Relaxed structures: Rb2AcOsO6

In Rb2AcOsO6, one Rb atom in 8 was replaced by Sr or Ba. All runs used one cell of 40 atoms, in which the atoms and the lattice relaxed.

Rb2AcOsO6 (Fm-3m), relaxed in r2SCAN+SOC:
{"group": "Fm-3m", "cell": {"a": 8.705}, "sites": [["Ac", "4a", 0, 0, 0], ["O", "24e", 0, 0, 0.2838], ["Os", "4b", 0, 0, 0.5], ["Rb", "8c", 0.25, 0.25, 0.25]]}

Sr substituting for Rb in Rb2AcOsO6 (Fm-3m), 1 in 8, relaxed in r2SCAN:
{"group": "P-43m", "cell": {"a": 8.686}, "sites": [["Ac", "4e", 0.2541, 0.2541, 0.2541], ["O", "12i", 0.026, 0.2402, 0.7599], ["O", "12i", 0.2443, 0.2443, 0.5393], ["Os", "4e", 0.2439, 0.2439, 0.7561], ["Rb", "1b", 0.5, 0.5, 0.5], ["Rb", "3c", 0, 0.5, 0.5], ["Rb", "3d", 0, 0, 0.5], ["Sr", "1a", 0, 0, 0]]}

Sr substituting for Rb in Rb2AcOsO6 (Fm-3m), 1 in 8, relaxed in PBEsol:
{"group": "P-43m", "cell": {"a": 8.642}, "sites": [["Ac", "4e", 0.254, 0.254, 0.254], ["O", "12i", 0.025, 0.2402, 0.7598], ["O", "12i", 0.2444, 0.2444, 0.5381], ["Os", "4e", 0.2439, 0.2439, 0.7561], ["Rb", "1b", 0.5, 0.5, 0.5], ["Rb", "3c", 0, 0.5, 0.5], ["Rb", "3d", 0, 0, 0.5], ["Sr", "1a", 0, 0, 0]]}

Sr substituting for Rb in Rb2AcOsO6 (Fm-3m), 1 in 8, relaxed in r2SCAN+SOC:
{"group": "P-43m", "cell": {"a": 8.683}, "sites": [["Ac", "4e", 0.2542, 0.2542, 0.2542], ["O", "12i", 0.0258, 0.24, 0.76], ["O", "12i", 0.2442, 0.2442, 0.5392], ["Os", "4e", 0.2439, 0.2439, 0.7561], ["Rb", "1b", 0.5, 0.5, 0.5], ["Rb", "3c", 0, 0.5, 0.5], ["Rb", "3d", 0, 0, 0.5], ["Sr", "1a", 0, 0, 0]]}

Ba substituting for Rb in Rb2AcOsO6 (Fm-3m), 1 in 8, relaxed in r2SCAN:
{"group": "P-43m", "cell": {"a": 8.702}, "sites": [["Ac", "4e", 0.254, 0.254, 0.254], ["Ba", "1a", 0, 0, 0], ["O", "12i", 0.0277, 0.2428, 0.7572], ["O", "12i", 0.2459, 0.2459, 0.538], ["Os", "4e", 0.2457, 0.2457, 0.7543], ["Rb", "1b", 0.5, 0.5, 0.5], ["Rb", "3c", 0, 0.5, 0.5], ["Rb", "3d", 0, 0, 0.5]]}

Ba substituting for Rb in Rb2AcOsO6 (Fm-3m), 1 in 8, relaxed in PBEsol:
{"group": "P-43m", "cell": {"a": 8.656}, "sites": [["Ac", "4e", 0.254, 0.254, 0.254], ["Ba", "1a", 0, 0, 0], ["O", "12i", 0.0265, 0.2425, 0.7575], ["O", "12i", 0.2457, 0.2457, 0.537], ["Os", "4e", 0.2455, 0.2455, 0.7545], ["Rb", "1b", 0.5, 0.5, 0.5], ["Rb", "3c", 0, 0.5, 0.5], ["Rb", "3d", 0, 0, 0.5]]}

Ba substituting for Rb in Rb2AcOsO6 (Fm-3m), 1 in 8, relaxed in r2SCAN+SOC:
{"group": "P-43m", "cell": {"a": 8.699}, "sites": [["Ac", "4e", 0.254, 0.254, 0.254], ["Ba", "1a", 0, 0, 0], ["O", "12i", 0.0276, 0.2427, 0.7573], ["O", "12i", 0.2459, 0.2459, 0.5378], ["Os", "4e", 0.2457, 0.2457, 0.7543], ["Rb", "1b", 0.5, 0.5, 0.5], ["Rb", "3c", 0, 0.5, 0.5], ["Rb", "3d", 0, 0, 0.5]]}
